Tetragonal HfTa3Nb4 from first principles

This crystal was modelled from HfTa3Nb4 (P4/mmm) by rearranging the Hf and Ta atoms into a pattern of space group I4/mmm.

VASP relaxed the cell in r2SCAN, with PBE PAW potentials (Nb_sv, Hf_pv, Ta_pv), a 450 eV cutoff, Gaussian smearing of 0.1 eV. A copy was also relaxed with PBEsol (Quantum ESPRESSO) and the machine-learned potential PET-OMat-S.

Computing times, on virtual CPUs of a shared Intel Xeon server
Method | k-points | One run
r2SCAN (VASP) | 5×5×5 | not given
r2SCAN (GPAW) | 5×5×5 | 25 min on 8 CPUs
PBEsol (Quantum ESPRESSO) | 5×5×5 | not given
PET-OMat-S | n/a | under 1 s on 1 CPU
One run is the wall time to compute the 16-atom cell from scratch, at fixed geometry with those k-points, plus any analysis of its bands, orbitals and charges, which differs between methods.

The density of states is a broadened average over interpolated bands, and can be 20% or more from the value at the Fermi level itself. The k-mesh alone can make changes of about 3% in the density of states, so its trend here is hardly resolved.

data_HfTa3Nb4
_symmetry_space_group_name_H-M 'I4/mmm'
_symmetry_Int_Tables_number 139
_cell_length_a 6.665
_cell_length_b 6.665
_cell_length_c 13.29
_cell_angle_alpha 90
_cell_angle_beta 90
_cell_angle_gamma 90
loop_
_atom_site_label
_atom_site_fract_x
_atom_site_fract_y
_atom_site_fract_z
Nb1 0.2594 0.2594 0
Nb2 0.25 0.25 0.25
Hf1 0 0 0.1221
Ta1 0 0 0.3725
Ta2 0 0.5 0.125

At 0 K, PET-OMat-S finds no imaginary vibration in a supercell of 64 atoms. In r2SCAN another ordering, of space group I41/amd, lies 6 meV/atom lower.

Property | r2SCAN | PBEsol | PET-OMat-S
Formation energy (eV/atom) | 0.046 | 0.038 | 0.042
Volume per atom (Å³) | 18.45 | 17.93 | 18.69
Bulk modulus (GPa) | n/a | n/a | 158
Density of states within 0.4 eV of E_F (states/eV per atom) | 1.42 | 1.44 | n/a

It has no band gap in r2SCAN, and the states at the Fermi level are mainly Nb d and Ta d.